Relaxed structures: Mo4S7Se

The amount of N in Mo4S7Se was varied, by putting it in place of one S atom (site 5 of 7) in cells of 48 and 12 atoms. In each cell the atoms and the lattice relaxed.

N substituting for S (site 5 of 7) in Mo4S7Se (P3m1), 3.57% N, relaxed in PBE+D3(BJ) (VASP):
{"group": "P3m1", "cell": {"a": 6.317, "c": 24.205}, "sites": [["Mo", "1a", 0, 0, 0.3748], ["Mo", "1a", 0, 0, 0.8793], ["Mo", "1c", "2/3", "1/3", 0.126], ["Mo", "1c", "2/3", "1/3", 0.6257], ["Mo", "3d", 0.0002, 0.5001, 0.8789], ["Mo", "3d", 0.1589, 0.3177, 0.625], ["Mo", "3d", 0.1667, 0.3333, 0.126], ["Mo", "3d", 0.5001, 0.0001, 0.3747], ["N", "1a", 0, 0, 0.6665], ["S", "1a", 0, 0, 0.0615], ["S", "1a", 0, 0, 0.1904], ["S", "1a", 0, 0, 0.5551], ["S", "1c", "2/3", "1/3", 0.3102], ["S", "1c", "2/3", "1/3", 0.4393], ["S", "1c", "2/3", "1/3", 0.9427], ["S", "3d", 0, 0.5, 0.1904], ["S", "3d", 0.0013, 0.5006, 0.5617], ["S", "3d", 0.0018, 0.5009, 0.6893], ["S", "3d", 0.1666, 0.3331, 0.3102], ["S", "3d", 0.167, 0.3339, 0.9429], ["S", "3d", 0.167, 0.334, 0.4392], ["S", "3d", 0.5, 0, 0.0615], ["Se", "1c", "2/3", "1/3", 0.8074], ["Se", "3d", 0.1659, 0.3318, 0.8074]]}

N substituting for S (site 5 of 7) in Mo4S7Se (P3m1), 14.3% N, relaxed in PBE+D3(BJ) (VASP):
12
Lattice="3.1353 0 0 -1.5677 2.7153 0 0 0 23.684" pbc="T T T"
S 1.568 0.905 1.369
Mo 0 0 2.937
S 1.568 0.905 4.506
S 0 0 7.411
Mo 1.568 0.905 8.981
S 0 0 10.551
S 1.568 0.905 13.445
Mo 0 0 15.097
N 1.568 0.905 16.05
Se 0 0 18.907
Mo 1.568 0.905 20.65
S 0 0 22.201
